Computed properties of Nb3Mo2Co (P4/mmm)

Nb3Mo2Co was built from Ti3Mo2Co (P4/mmm) by replacing Ti by Nb.

r2SCAN: meta-GGA DFT (our DFT code), gave the structure
HSE06: hybrid DFT (our DFT code), relaxed for itself
PBEsol: plane-wave DFT (our DFT code), relaxed for itself
PBEsol+SOC: plane-wave DFT (VASP), at the r2SCAN geometry

Computing times, on virtual CPUs of a shared AMD EPYC server
Method | k-points | One run
r2SCAN (our DFT code) | 13×13×5 | 40 s on 1 CPU
PBEsol (our DFT code) | 13×13×5 | 24 s on 1 CPU
PBEsol+SOC (VASP) | 13×13×5 | not given
HSE06 (our DFT code) | 11×11×4 | 41 s on 6 CPUs
HSE12 (our DFT code) | 11×11×4 | 74 s on 6 CPUs
One run is the wall time to compute the 6-atom cell from scratch, at fixed geometry with those k-points, plus any analysis of its bands, orbitals and charges, which differs between methods.

The properties listed below are for a state with no moment on Co. HSE06 tends to make a metal's bands too wide and its moments too large, so a GGA is often nearer to measurement. The density of states is a broadened average over interpolated bands, and can be 20% or more from the value at the Fermi level itself.

The crystal is tetragonal (P4/mmm). Its primitive cell in extended XYZ format, in Å:
6
Lattice="3.1926 0 0 0 3.1926 0 0 0 9.35" pbc="T T T"
Nb 0 0 0
Nb 0 0 3.182
Nb 0 0 6.168
Co 1.596 1.596 4.675
Mo 1.596 1.596 1.635
Mo 1.596 1.596 7.715

Property | r2SCAN | HSE06 | PBEsol | PBEsol+SOC
Formation energy (eV/atom) | −0.040 | 0.022 | −0.078 | n/a
Volume per atom (Å³) | 15.88 | 15.69 | 15.53 | n/a
Bulk modulus (GPa) | n/a | 223 | 225 | n/a
Density of states at E_F (states/eV per atom) | 0.85 | 0.53 | 0.96 | 0.96
Shear modulus (GPa) | n/a | 55 | 63 | n/a
Debye temperature from elasticity (K) | n/a | 327 | 347 | n/a
Highest phonon at Γ (cm⁻¹) | 253 | 272 | 249 | n/a

It has no band gap in r2SCAN, and the states at the Fermi level are mainly Nb d, Mo d and Co d. It has none in HSE06 or HSE12 either.

At 0 K, r2SCAN finds no imaginary vibration at the zone centre.